Relaxed structures: NiAl2

In NiAl2, every Al atom was replaced by Si, Fe or In. Each began in the structure of NiAl2, and the atoms and the lattice relaxed within its symmetry.

NiSi2 (P-3m1), relaxed in PBEsol (VASP):
{"group": "P-3m1", "cell": {"a": 2.846, "c": 5.296}, "sites": [["Ni", "1b", 0, 0, 0.5], ["Si", "2d", "1/3", "2/3", 0.8158]]}

NiFe2 (P-3m1), held on the lattice of NiAl2, spin-polarized, relaxed in PBEsol (VASP):
{"group": "P-3m1", "cell": {"a": 2.781, "c": 6.053}, "sites": [["Fe", "2d", "1/3", "2/3", 0.8332], ["Ni", "1b", 0, 0, 0.5]]}
